Relaxed structures: NbWSe4

In a sheet of NbWSe4, every Se atom was replaced by S or Te. Each began in the structure of NbWSe4, and the atoms and the in-plane lattice relaxed within its symmetry.

A sheet of NbWSe4, relaxed in r2SCAN+SOC:
6
Lattice="5.8957 0 0 0 3.4072 0 0 0 16.418" pbc="T T F"
Se 1.007 1.704 6.52
Se 3.904 0 6.589
Nb 0.057 0 8.208
W 2.896 1.704 8.208
Se 3.904 0 9.828
Se 1.007 1.704 9.896

A sheet of NbWTe4, relaxed in PBEsol:
6
Lattice="6.1269 0 0 0 3.5352 0 0 0 16.7412" pbc="T T F"
Te 1.041 1.768 6.454
Te 4.067 0 6.604
Nb 0.103 0 8.371
W 2.955 1.768 8.371
Te 4.067 0 10.137
Te 1.041 1.768 10.287

A sheet of NbWTe4, relaxed in r2SCAN+SOC:
6
Lattice="6.2709 0 0 0 3.6239 0 0 0 16.7412" pbc="T T F"
Te 1.066 1.812 6.481
Te 4.159 0 6.626
Nb 0.108 0 8.371
W 3.027 1.812 8.371
Te 4.159 0 10.115
Te 1.066 1.812 10.26

A sheet of NbWS4, held on the lattice of NbWSe4, relaxed in PBEsol:
6
Lattice="5.8039 0 0 0 3.3538 0 0 0 16.418" pbc="T T F"
S 3.828 0 6.715
S 1.005 1.677 6.685
Nb 0.028 0 8.208
W 2.881 1.677 8.208
S 3.828 0 9.701
S 1.005 1.677 9.731
